Ta4Co7Ge6 (Im-3m)

Ta4Co7Ge6 was derived from Ti4Co7Ge6 (Im-3m) by replacing Ti by Ta.

PBEsol: plane-wave DFT (GPAW), gave the structure
MACE-MPA-0: machine-learned potential, relaxed for itself
LDA: plane-wave DFT (VASP), at the PBEsol geometry

Computing times, on virtual CPUs of a shared server
Method | k-points | One run
PBEsol (GPAW) | 6×6×6 | 2.8 min on 8 CPUs
LDA (VASP) | 6×6×6 | not given
MACE-MPA-0 | n/a | under 1 s on 1 CPU
One run is the wall time to compute the 17-atom cell from scratch, at fixed geometry with those k-points, plus any analysis of its bands, orbitals and charges, which differs between methods.

The density of states is a broadened average over interpolated bands, and can be 20% or more from the value at the Fermi level itself. The spins were started parallel, and another order may lie lower.

The crystal is cubic (Im-3m). Its primitive cell in extended XYZ format, in Å:
17
Lattice="-3.8244 3.8244 3.8244 3.8244 -3.8244 3.8244 3.8244 3.8244 -3.8244" pbc="T T T"
Ta -1.912 1.912 1.912
Ta 1.912 1.912 -1.912
Ta 1.912 -1.912 1.912
Ta 1.912 1.912 1.912
Co 0 0 0
Co 3.824 1.912 0
Co 0 1.912 3.824
Co 0 3.824 1.912
Co 3.824 0 1.912
Co 1.912 0 3.824
Co 1.912 3.824 0
Ge 0 2.393 0
Ge 0 5.256 0
Ge 0 0 2.393
Ge 0 0 5.256
Ge 2.393 0 0
Ge 5.256 0 0

Property | PBEsol | MACE-MPA-0 | LDA
Formation energy (eV/atom) | −0.358 | −0.277 | n/a
Spin moment per atom (μB) | 0.26 | n/a | 0.19
Volume per atom (Å³) | 13.16 | 13.46 | n/a
Bulk modulus (GPa) | n/a | 200 | n/a
Density of states within 0.4 eV of E_F (states/eV per atom) | 0.79 | n/a | 0.87

It has no band gap in PBEsol, and the states at the Fermi level are mainly Co d and Ta d.

At 0 K, MACE-MPA-0 finds it unstable, with imaginary vibration at the zone centre (down to 31i cm⁻¹).